Relaxed structures: Ge8SiC

In Ge8SiC, every Ge atom was replaced by Sn or Pb. Each began in the structure of Ge8SiC, and the atoms and the lattice relaxed within its symmetry.

Ge8SiC (Imm2), relaxed in LDA (CP2K):
{"group": "Imm2", "cell": {"a": 3.78, "b": 3.783, "c": 26.887}, "sites": [["C", "2a", 0, 0, 0.1997], ["Ge", "2a", 0, 0, 0.3978], ["Ge", "2a", 0, 0, 0.6083], ["Ge", "2a", 0, 0, 0.7911], ["Ge", "2b", 0, 0.5, 0.0549], ["Ge", "2b", 0, 0.5, 0.2377], ["Ge", "2b", 0, 0.5, 0.4515], ["Ge", "2b", 0, 0.5, 0.6615], ["Ge", "2b", 0, 0.5, 0.8442], ["Si", "2a", 0, 0, 0.0032]]}

Sn8SiC (Imm2), relaxed in r2SCAN+rVV10 (VASP):
{"group": "Imm2", "cell": {"a": 4.298, "b": 4.317, "c": 31.275}, "sites": [["C", "2a", 0, 0, 0.1983], ["Si", "2a", 0, 0, 0.0045], ["Sn", "2a", 0, 0, 0.4007], ["Sn", "2a", 0, 0, 0.6079], ["Sn", "2a", 0, 0, 0.7891], ["Sn", "2b", 0, 0.5, 0.0522], ["Sn", "2b", 0, 0.5, 0.2314], ["Sn", "2b", 0, 0.5, 0.4571], ["Sn", "2b", 0, 0.5, 0.6644], ["Sn", "2b", 0, 0.5, 0.8443]]}

Sn8SiC (Imm2), relaxed in LDA (CP2K):
{"group": "Imm2", "cell": {"a": 4.227, "b": 4.249, "c": 30.561}, "sites": [["C", "2a", 0, 0, 0.1985], ["Si", "2a", 0, 0, 0.0044], ["Sn", "2a", 0, 0, 0.4006], ["Sn", "2a", 0, 0, 0.6079], ["Sn", "2a", 0, 0, 0.7894], ["Sn", "2b", 0, 0.5, 0.0524], ["Sn", "2b", 0, 0.5, 0.2322], ["Sn", "2b", 0, 0.5, 0.4565], ["Sn", "2b", 0, 0.5, 0.6639], ["Sn", "2b", 0, 0.5, 0.8443]]}
